Relaxed structures from a DFT study of interstitial Na in BN (F-43m)

They can include metastable forms and reference structures, such as a clean host or a free molecule. Learned potentials proposed many of the starting structures, and made any amorphous part.

A periodic cell (B64N64Na, charge -1), relaxed in DD-RSH-CAM:
129
Lattice="-7.2194 0 7.2194 0 7.2194 7.2194 -7.2194 7.2194 0" pbc="T T T"
B -1.793 1.782 0.013
B -5.404 5.411 0.018
B -3.586 3.562 0.07
B -1.798 3.604 1.837
B -7.219 5.413 1.806
B -3.595 5.404 1.818
B -9.029 7.213 1.817
B -7.216 9.022 1.808
N -2.705 2.7 2.716
N -4.517 4.512 2.71
N -6.316 6.316 2.706
N -8.121 8.118 2.711
B -1.817 1.802 3.612
B -3.611 3.608 3.609
B -0.014 3.621 3.606
B -9.006 5.412 3.622
B -5.415 5.411 3.61
B -7.223 7.215 3.615
B -5.418 9.018 3.607
N -4.518 2.715 4.505
N -6.313 4.513 4.507
N -2.709 4.517 4.51
N -8.121 6.316 4.518
N -4.512 6.319 4.51
N -9.939 8.138 4.496
N -6.32 8.122 4.512
N -8.129 9.928 4.51
B -3.619 1.807 5.406
B -8.955 3.563 5.439
B -5.416 3.609 5.414
B -1.811 3.613 5.412
B -7.206 5.406 5.43
B -3.611 5.417 5.414
B -0.011 5.427 5.415
B -9.046 7.233 5.414
B -5.42 7.217 5.42
B -7.242 9.012 5.415
B -3.594 9.003 5.431
B -5.476 10.748 5.496
B -10.328 5.055 5.918
N -6.307 2.7 6.318
N -8.036 4.458 6.309
N -4.513 4.517 6.314
N -6.318 6.322 6.316
N -2.707 6.32 6.315
N -9.92 6.418 6.321
N -11.746 8.137 6.303
N -8.133 8.132 6.308
N -4.514 8.118 6.319
N -9.934 9.935 6.309
N -6.347 9.903 6.335
N -8.13 11.738 6.316
B -9.211 5.147 7.034
B -5.412 1.802 7.207
B -7.189 3.605 7.227
B -3.613 3.613 7.214
B -5.422 5.422 7.218
B -1.805 5.419 7.22
B -14.427 7.213 7.215
B -10.829 7.231 7.198
B -7.248 7.212 7.232
B -3.609 7.221 7.223
B -9.035 9.025 7.209
B -5.417 9.014 7.236
B -7.235 10.838 7.228
N -8.111 2.698 8.132
N -6.316 4.52 8.12
N -11.723 6.315 8.12
N -4.518 6.331 8.112
N -8.096 6.367 8.145
N -13.531 8.118 8.121
N -9.934 8.131 8.11
N -6.325 8.146 8.102
N -2.703 8.112 8.128
N -11.733 9.927 8.114
N -8.129 9.936 8.114
N -4.519 9.899 8.137
N -9.926 11.738 8.113
N -6.324 11.733 8.126
N -8.12 13.535 8.122
N -9.934 4.455 8.208
B -5.418 3.621 9.011
B -3.61 5.427 9.013
B -7.267 5.454 8.977
B -12.628 7.215 9.02
B -9.012 7.21 8.995
B -5.432 7.267 8.989
B -10.829 9.012 9.002
B -7.227 9.036 9.018
B -3.617 9.031 9.02
B -9.015 10.839 9.009
B -5.416 10.825 9.026
N -6.4 6.383 9.843
N -8.122 4.521 9.926
N -9.926 6.321 9.924
N -11.73 8.122 9.922
N -8.142 8.146 9.918
N -4.521 8.176 9.872
N -13.532 9.932 9.93
N -9.907 9.904 9.896
N -6.326 9.942 9.917
N -11.736 11.747 9.873
N -8.116 11.733 9.919
N -9.939 13.533 9.934
B -5.551 5.621 10.696
B -9.026 5.421 10.822
B -10.824 7.217 10.824
B -7.256 7.267 10.814
B -3.664 7.275 10.802
B -9.009 9.015 10.828
B -5.431 9.043 10.814
B -10.747 10.748 10.768
B -7.218 10.826 10.829
N -11.932 13.804 11.531
N -8.13 6.331 11.724
N -9.923 8.119 11.727
N -6.371 8.177 11.722
N -11.724 9.91 11.737
N -8.105 9.901 11.724
N -13.588 11.749 11.725
N -9.786 11.653 11.739
Na -11.627 12.044 11.836
B -9.021 7.221 12.635
B -5.442 7.275 12.58
B -7.225 9.032 12.627
N -8.113 8.113 13.539
N -13.527 13.534 13.523
N -9.908 9.873 13.555
N -11.722 11.651 13.676

A periodic cell (B64N64Na, net moment 1 μB), relaxed in r2SCAN:
129
Lattice="-7.2194 0 7.2194 0 7.2194 7.2194 -7.2194 7.2194 0" pbc="T T T"
B -1.792 1.792 0.025
B -3.595 3.594 0.018
B -5.422 5.421 0.01
B -7.218 7.218 0.008
B -3.608 1.805 1.804
B -5.416 3.611 1.806
B -1.805 3.607 1.805
B -7.221 5.416 1.808
B -3.611 5.415 1.806
B -5.416 7.221 1.808
N -2.71 2.71 2.705
N -4.514 4.514 2.704
N -6.318 6.317 2.708
N -8.123 8.122 2.71
B -3.608 0.019 3.6
B -5.417 1.81 3.606
B -1.808 1.808 3.608
B -7.206 3.606 3.615
B -3.612 3.612 3.609
B -0.018 3.608 3.6
B -9.007 5.409 3.607
B -5.417 5.417 3.612
B -1.81 5.416 3.606
B -7.221 7.221 3.61
B -3.606 7.205 3.615
B -5.409 9.006 3.607
N -4.515 2.711 4.509
N -6.316 4.517 4.511
N -2.711 4.515 4.509
N -8.121 6.324 4.51
N -4.517 6.316 4.511
N -9.927 8.132 4.508
N -6.324 8.121 4.51
N -8.133 9.927 4.508
B -5.418 0.016 5.414
B -7.197 1.797 5.425
B -3.614 1.813 5.415
B -5.416 3.613 5.418
B -1.813 3.613 5.415
B -7.22 5.419 5.415
B -3.613 5.416 5.418
B -0.016 5.418 5.414
B -9.018 7.237 5.406
B -5.419 7.219 5.415
B -1.797 7.196 5.425
B -7.237 9.017 5.405
B -8.959 3.581 5.459
B -10.754 5.488 5.508
B -3.581 8.958 5.459
B -5.489 10.754 5.509
N -6.312 2.706 6.321
N -8.105 4.513 6.334
N -4.52 4.52 6.314
N -9.909 6.348 6.342
N -6.33 6.33 6.304
N -2.707 6.311 6.321
N -11.734 8.131 6.32
N -8.132 8.132 6.309
N -4.514 8.105 6.333
N -9.934 9.934 6.314
N -6.348 9.908 6.342
N -8.131 11.734 6.32
B -5.414 1.815 7.227
B -7.225 3.614 7.216
B -3.619 3.619 7.223
B -9.015 5.415 7.229
B -5.433 5.433 7.204
B -1.815 5.414 7.227
B -10.837 7.242 7.234
B -7.231 7.231 7.207
B -3.614 7.224 7.216
B -9.036 9.036 7.217
B -5.415 9.015 7.229
B -7.242 10.837 7.235
N -8.116 2.705 8.13
N -9.926 4.514 8.121
N -6.372 4.525 8.072
N -11.733 6.32 8.122
N -8.145 6.333 8.105
N -4.525 6.372 8.071
N -13.534 8.123 8.127
N -9.937 8.133 8.118
N -6.333 8.144 8.105
N -2.705 8.116 8.13
N -11.74 9.939 8.117
N -8.133 9.937 8.118
N -4.514 9.925 8.121
N -9.939 11.739 8.117
N -6.32 11.732 8.122
N -8.123 13.533 8.127
B -5.441 3.661 8.98
B -7.261 5.427 8.981
B -3.66 5.441 8.98
B -9.037 7.232 9.023
B -5.428 7.261 8.981
B -14.432 9.029 9.033
B -10.841 9.034 9.019
B -7.232 9.037 9.023
B -9.034 10.841 9.019
B -9.029 14.432 9.033
N -11.921 11.922 9.671
N -8.133 4.519 9.913
N -9.93 6.317 9.92
N -6.41 6.41 9.861
N -11.729 8.118 9.924
N -8.127 8.127 9.924
N -4.52 8.133 9.913
N -13.53 9.938 9.932
N -9.88 9.879 9.879
N -6.317 9.93 9.92
N -8.118 11.728 9.924
N -9.939 13.53 9.932
B -5.555 5.557 10.624
B -7.253 7.253 10.823
B -9.008 9.007 10.859
B -10.356 10.356 11.166
Na -11.648 11.647 11.456
N -8.124 6.317 11.727
N -9.911 8.064 11.747
N -6.318 8.124 11.727
N -8.065 9.91 11.748
N -13.603 11.738 11.72
N -11.739 13.603 11.719
N -11.708 9.785 11.796
N -9.786 11.707 11.796
N -8.113 8.113 13.544
N -13.535 13.535 13.534
N -9.906 9.905 13.574
N -11.728 11.727 13.56
